Relaxed structures: HfTi4Mo3Si8

In HfTi4Mo3Si8, one Si atom in 16 (site 2 of 4) was replaced by C, Ga or As. All runs used one cell of 32 atoms, in which the atoms and the lattice relaxed.

HfTi4Mo3Si8 (Pmm2), relaxed in r2SCAN:
{"group": "Pmm2", "cell": {"a": 3.126, "b": 8.066, "c": 9.528}, "sites": [["Hf", "1b", 0, 0.5, 0.2377], ["Mo", "1c", 0.5, 0, 0.9869], ["Mo", "1d", 0.5, 0.5, 0.4975], ["Mo", "1d", 0.5, 0.5, 0.9819], ["Si", "2g", 0, 0.2471, 0.0469], ["Si", "2g", 0, 0.2552, 0.5639], ["Si", "2h", 0.5, 0.2429, 0.3197], ["Si", "2h", 0.5, 0.2479, 0.8087], ["Ti", "1a", 0, 0, 0.2343], ["Ti", "1a", 0, 0, 0.746], ["Ti", "1b", 0, 0.5, 0.7452], ["Ti", "1c", 0.5, 0, 0.498]]}

HfTi4Mo3Si8 (Pmm2), relaxed in HISS:
{"group": "Pmm2", "cell": {"a": 3.118, "b": 8.016, "c": 9.414}, "sites": [["Hf", "1d", 0.5, 0.5, 0.2381], ["Mo", "1a", 0, 0, 0.9879], ["Mo", "1b", 0, 0.5, 0.4982], ["Mo", "1b", 0, 0.5, 0.9804], ["Si", "2g", 0, 0.2426, 0.3183], ["Si", "2g", 0, 0.2472, 0.8083], ["Si", "2h", 0.5, 0.2468, 0.0479], ["Si", "2h", 0.5, 0.2557, 0.5639], ["Ti", "1a", 0, 0, 0.4974], ["Ti", "1c", 0.5, 0, 0.2357], ["Ti", "1c", 0.5, 0, 0.7458], ["Ti", "1d", 0.5, 0.5, 0.7455]]}

HfTi4Mo3Si8 (Pmm2), relaxed in HSE06:
{"group": "Pmm2", "cell": {"a": 3.106, "b": 8.061, "c": 9.517}, "sites": [["Hf", "1d", 0.5, 0.5, 0.2368], ["Mo", "1a", 0, 0, 0.9865], ["Mo", "1b", 0, 0.5, 0.4973], ["Mo", "1b", 0, 0.5, 0.9798], ["Si", "2g", 0, 0.243, 0.3201], ["Si", "2g", 0, 0.2474, 0.8105], ["Si", "2h", 0.5, 0.2471, 0.0483], ["Si", "2h", 0.5, 0.2559, 0.5646], ["Ti", "1a", 0, 0, 0.4961], ["Ti", "1c", 0.5, 0, 0.2334], ["Ti", "1c", 0.5, 0, 0.745], ["Ti", "1d", 0.5, 0.5, 0.7443]]}

C substituting for Si (site 2 of 4) in HfTi4Mo3Si8 (Pmm2), 1 in 16, relaxed in r2SCAN:
32
Lattice="6.7951 0 0 0 7.4311 0.0697 -3.3976 0.0887 9.4867" pbc="T T T"
Si 1.699 5.739 0.182
Si 1.699 1.798 0.448
C 5.096 1.845 0.414
Si 5.096 5.556 0.626
Hf 1.699 4.071 2.236
Ti 5.096 0.221 2.271
Ti 1.699 7.091 2.343
Hf 5.096 3.417 2.431
Si 0.396 1.813 2.818
Si 3.002 1.813 2.818
Si -0.255 5.631 3.178
Si 3.652 5.631 3.178
Ti -0.087 0.204 4.763
Ti 3.484 0.204 4.763
Mo -0.008 3.617 4.799
Mo 3.406 3.617 4.799
Si 1.699 5.644 4.776
Si 1.699 1.899 5.348
Si -1.699 5.542 5.418
Si -1.699 1.969 5.6
Ti 1.699 4.068 6.925
Ti 1.699 7.304 7.031
Si 0.083 1.949 7.255
Si 3.315 1.949 7.255
Ti -1.699 3.953 7.413
Ti -1.699 7.349 7.352
Si 0.136 5.673 8.163
Si 3.262 5.673 8.163
Mo 0.234 0.479 9.426
Mo 3.163 0.479 9.426
Mo 0.198 3.382 9.459
Mo 3.2 3.382 9.459

C substituting for Si (site 2 of 4) in HfTi4Mo3Si8 (Pmm2), 1 in 16, relaxed in PBEsol:
32
Lattice="6.7671 0 0 0 7.401 0.0639 -3.3836 0.0819 9.3762" pbc="T T T"
Si 1.692 5.712 0.172
Si 1.692 1.805 0.28
C 5.075 1.831 0.459
Si 5.075 5.536 0.64
Hf 1.692 4.049 2.208
Ti 5.075 0.225 2.277
Ti 1.692 7.061 2.304
Hf 5.075 3.393 2.43
Si 0.4 1.795 2.747
Si 2.984 1.795 2.747
Si -0.258 5.61 3.113
Si 3.642 5.61 3.113
Ti -0.088 0.196 4.713
Ti 3.471 0.196 4.713
Mo -0.013 3.614 4.748
Mo 3.396 3.614 4.748
Si 1.692 5.627 4.754
Si 1.692 1.887 5.242
Si -1.692 5.529 5.393
Si -1.692 1.959 5.51
Ti 1.692 4.006 6.864
Ti 1.692 7.292 6.95
Si 0.085 1.931 7.19
Si 3.299 1.931 7.19
Ti -1.692 7.34 7.283
Ti -1.692 3.907 7.35
Si 0.134 5.643 8.014
Si 3.25 5.643 8.014
Mo 0.245 0.455 9.343
Mo 3.138 0.455 9.343
Mo 0.222 3.374 9.37
Mo 3.162 3.374 9.37

C substituting for Si (site 2 of 4) in HfTi4Mo3Si8 (Pmm2), 1 in 16, relaxed in HSE06:
32
Lattice="6.8283 0 0 0 7.3949 0.0886 -3.4141 0.1132 9.4001" pbc="T T T"
Si 1.707 1.743 0.12
Si 1.707 5.754 0.206
C 5.121 1.853 0.415
Si 5.121 5.521 0.665
Hf 1.707 4.057 2.231
Ti 5.121 0.217 2.302
Ti 1.707 7.056 2.349
Hf 5.121 3.391 2.477
Si 0.409 1.801 2.74
Si 3.006 1.801 2.74
Si -0.23 5.613 3.173
Si 3.644 5.613 3.173
Ti -0.093 0.225 4.718
Ti 3.507 0.225 4.718
Mo -0.002 3.62 4.797
Mo 3.416 3.62 4.797
Si 1.707 5.648 4.807
Si 1.707 1.907 5.268
Si -1.707 5.532 5.422
Si -1.707 1.981 5.52
Ti 1.707 4.043 6.914
Ti 1.707 7.303 7.008
Si 0.078 1.95 7.184
Si 3.336 1.95 7.184
Ti -1.707 7.343 7.324
Ti -1.707 3.947 7.383
Si 0.131 5.672 8.099
Si 3.283 5.672 8.099
Mo 0.282 0.507 9.358
Mo 3.132 0.507 9.358
Mo 0.206 3.377 9.406
Mo 3.208 3.377 9.406

Ga substituting for Si (site 2 of 4) in HfTi4Mo3Si8 (Pmm2), 1 in 16, relaxed in r2SCAN:
32
Lattice="6.3622 0 0 0 7.9519 -0.0001 -3.1811 -0.0001 9.5327" pbc="T T T"
Si 1.591 1.966 0.146
Si 4.772 5.982 0.125
Ga 4.772 1.974 0.597
Si 1.591 5.981 0.66
Ti 4.772 7.7 2.247
Ti 1.591 0.257 2.254
Hf 1.591 3.721 2.288
Hf 4.772 4.226 2.285
Si 0.269 6.021 3.002
Si 2.913 6.021 3.002
Si -0.269 1.934 3.059
Si 3.45 1.934 3.059
Mo 0 3.995 4.764
Mo 3.181 3.995 4.764
Ti 0 7.93 4.774
Ti 3.181 7.93 4.774
Si 1.591 2.042 5.329
Si -1.591 2.03 5.404
Si -1.591 5.914 5.368
Si 1.591 5.924 5.437
Ti -1.591 0.091 7.154
Ti -1.591 3.888 7.155
Ti 1.591 4.041 7.159
Ti 1.591 7.886 7.151
Si -0.123 5.983 7.631
Si 3.305 5.983 7.631
Si 0.119 1.967 7.718
Si 3.062 1.967 7.718
Mo -0.02 4.019 9.376
Mo 3.201 4.019 9.376
Mo -0.022 7.906 9.426
Mo 3.203 7.906 9.426

Ga substituting for Si (site 2 of 4) in HfTi4Mo3Si8 (Pmm2), 1 in 16, relaxed in PBEsol:
32
Lattice="6.2327 0 0 0 8.0263 -0.0028 -3.1163 -0.0033 9.4785" pbc="T T T"
Si 1.558 1.984 0.284
Si 4.675 6.039 0.278
Ga 4.675 1.99 0.562
Si 1.558 6.038 0.605
Ti 1.558 0.186 2.233
Ti 4.675 7.833 2.228
Hf 1.558 3.829 2.274
Hf 4.675 4.197 2.271
Si -0.212 1.946 3.029
Si 3.328 1.946 3.029
Si 0.207 6.079 3.001
Si 2.909 6.079 3.001
Mo 0.001 4.018 4.727
Mo 3.115 4.018 4.727
Ti 0.003 8.016 4.726
Ti 3.114 8.016 4.726
Si 1.558 2.047 5.281
Si -1.558 5.977 5.275
Si -1.558 2.042 5.406
Si 1.558 5.98 5.416
Ti -1.558 0.034 7.078
Ti -1.558 3.98 7.069
Ti 1.558 4.036 7.082
Ti 1.558 8 7.081
Si -0.075 6.035 7.625
Si 3.192 6.035 7.625
Si 0.064 1.988 7.673
Si 3.052 1.988 7.673
Mo -0.018 4.044 9.31
Mo 3.134 4.044 9.31
Mo -0.019 7.986 9.35
Mo 3.135 7.986 9.35

Ga substituting for Si (site 2 of 4) in HfTi4Mo3Si8 (Pmm2), 1 in 16, relaxed in HSE06:
32
Lattice="6.2804 0 0 0 7.9928 0.0005 -3.1402 0.0007 9.5435" pbc="T T T"
Si 1.57 1.973 0.222
Si 4.71 6.013 0.191
Ga 4.71 1.983 0.596
Si 1.57 6.011 0.643
Ti 1.57 0.228 2.244
Ti 4.71 7.754 2.236
Hf 1.57 3.772 2.28
Hf 4.71 4.227 2.274
Si 0.243 6.049 3.032
Si 2.898 6.049 3.032
Si -0.249 1.947 3.054
Si 3.389 1.947 3.054
Mo 0.002 4.006 4.762
Mo 3.139 4.006 4.762
Ti 0.003 7.984 4.754
Ti 3.137 7.984 4.754
Si -1.57 5.939 5.341
Si -1.57 2.047 5.438
Si 1.57 2.06 5.351
Si 1.57 5.948 5.46
Ti -1.57 0.064 7.134
Ti -1.57 3.936 7.13
Ti 1.57 4.051 7.15
Ti 1.57 7.942 7.141
Si 0.098 1.973 7.745
Si 3.043 1.973 7.745
Si -0.113 6.021 7.69
Si 3.253 6.021 7.69
Mo -0.018 4.032 9.355
Mo 3.159 4.032 9.355
Mo -0.02 7.955 9.419
Mo 3.16 7.955 9.419

As substituting for Si (site 2 of 4) in HfTi4Mo3Si8 (Pmm2), 1 in 16, relaxed in r2SCAN:
32
Lattice="6.3863 0 0 0 7.8762 0.018 -3.1931 0.0214 9.6459" pbc="T T T"
Si 1.597 5.923 0.148
Si 1.597 1.942 0.58
As 4.79 1.921 0.571
Si 4.79 5.93 0.589
Ti 4.79 0.101 2.349
Hf 1.597 4.182 2.253
Ti 1.597 7.635 2.253
Hf 4.79 3.831 2.377
Si 0.286 1.923 3.028
Si 2.907 1.923 3.028
Si -0.163 5.967 3.217
Si 3.356 5.967 3.217
Ti -0.038 0.104 4.823
Ti 3.231 0.104 4.823
Mo -0.007 3.869 4.812
Mo 3.2 3.869 4.812
Si 1.597 5.89 5.167
Si -1.597 5.863 5.45
Si 1.597 2.006 5.525
Si -1.597 2.035 5.602
Ti 1.597 4.006 7.125
Ti 1.597 7.861 7.146
Ti -1.597 4.065 7.29
Ti -1.597 7.795 7.259
Si -0.028 1.979 7.625
Si 3.221 1.979 7.625
Si 0.11 5.95 7.888
Si 3.083 5.95 7.888
Mo 0.007 0.081 9.503
Mo 3.187 0.081 9.503
Mo 0.018 3.886 9.481
Mo 3.175 3.886 9.481

As substituting for Si (site 2 of 4) in HfTi4Mo3Si8 (Pmm2), 1 in 16, relaxed in PBEsol:
32
Lattice="6.1842 0 0 0 8.0011 0.0076 -3.0921 0.0092 9.6022" pbc="T T T"
Si 1.546 6.024 0.341
Si 1.546 1.977 0.505
As 4.638 1.959 0.547
Si 4.638 6.032 0.601
Hf 1.546 4.11 2.24
Ti 1.546 7.893 2.221
Ti 4.638 0.097 2.303
Hf 4.638 3.906 2.32
Si 0.18 1.951 3.116
Si 2.912 1.951 3.116
Si -0.104 6.06 3.095
Si 3.196 6.06 3.095
Ti -0.011 0.01 4.774
Ti 3.103 0.01 4.774
Mo 0.001 4.001 4.768
Mo 3.091 4.001 4.768
Si -1.546 2.053 5.416
Si 1.546 5.969 5.357
Si 1.546 2.041 5.467
Si -1.546 5.961 5.466
Ti 1.546 0.008 7.111
Ti 1.546 4.008 7.116
Ti -1.546 7.974 7.149
Ti -1.546 4.045 7.167
Si -0.037 1.994 7.7
Si 3.129 1.994 7.7
Si 0.059 6.025 7.789
Si 3.033 6.025 7.789
Mo 0.008 0.026 9.445
Mo 3.085 0.026 9.445
Mo 0.014 3.991 9.418
Mo 3.078 3.991 9.418

As substituting for Si (site 2 of 4) in HfTi4Mo3Si8 (Pmm2), 1 in 16, relaxed in HISS:
32
Lattice="6.25 0 0 0 7.9578 0.0089 -3.125 0.0108 9.5199" pbc="T T T"
Si 1.563 5.989 0.276
As 4.688 1.95 0.516
Si 1.563 1.97 0.482
Si 4.688 5.998 0.584
Hf 1.563 4.116 2.223
Ti 1.563 7.818 2.208
Ti 4.688 0.107 2.292
Hf 4.688 3.873 2.299
Si 0.208 1.943 3.08
Si 2.917 1.943 3.08
Si -0.126 6.025 3.083
Si 3.251 6.025 3.083
Ti -0.016 0.021 4.741
Ti 3.141 0.021 4.741
Mo 0 3.971 4.753
Mo 3.125 3.971 4.753
Si 1.563 5.931 5.282
Si -1.563 2.049 5.402
Si 1.563 2.033 5.426
Si -1.562 5.923 5.424
Ti 1.563 0.008 7.05
Ti -1.563 4.038 7.135
Ti 1.563 3.988 7.062
Ti -1.562 7.921 7.116
Si -0.039 1.976 7.618
Si 3.164 1.976 7.618
Si 0.077 6.007 7.729
Si 3.048 6.007 7.729
Mo 0.013 3.965 9.316
Mo 3.112 3.965 9.316
Mo 0.006 0.033 9.378
Mo 3.119 0.033 9.378

As substituting for Si (site 2 of 4) in HfTi4Mo3Si8 (Pmm2), 1 in 16, relaxed in HSE06:
32
Lattice="6.2694 0 0 0 7.9585 0.0087 -3.1347 0.0104 9.6062" pbc="T T T"
Si 1.567 5.986 0.251
As 4.702 1.946 0.524
Si 1.567 1.969 0.505
Si 4.702 6 0.615
Hf 1.567 4.133 2.233
Ti 1.567 7.801 2.215
Ti 4.702 0.114 2.314
Hf 4.702 3.863 2.322
Si 0.22 1.943 3.103
Si 2.915 1.943 3.103
Si -0.134 6.025 3.121
Si 3.269 6.025 3.121
Ti -0.021 0.026 4.785
Ti 3.155 0.026 4.785
Mo 0 3.968 4.787
Mo 3.135 3.968 4.787
Si 1.567 5.93 5.319
Si 1.567 2.034 5.474
Si -1.567 2.055 5.469
Si -1.567 5.917 5.475
Ti 1.567 0.014 7.109
Ti 1.567 3.985 7.121
Ti -1.567 4.049 7.213
Ti -1.567 7.914 7.18
Si -0.043 1.978 7.683
Si 3.178 1.978 7.683
Si 0.089 6.007 7.798
Si 3.045 6.007 7.798
Mo 0.017 3.962 9.406
Mo 3.118 3.962 9.406
Mo 0.009 0.033 9.459
Mo 3.126 0.033 9.459
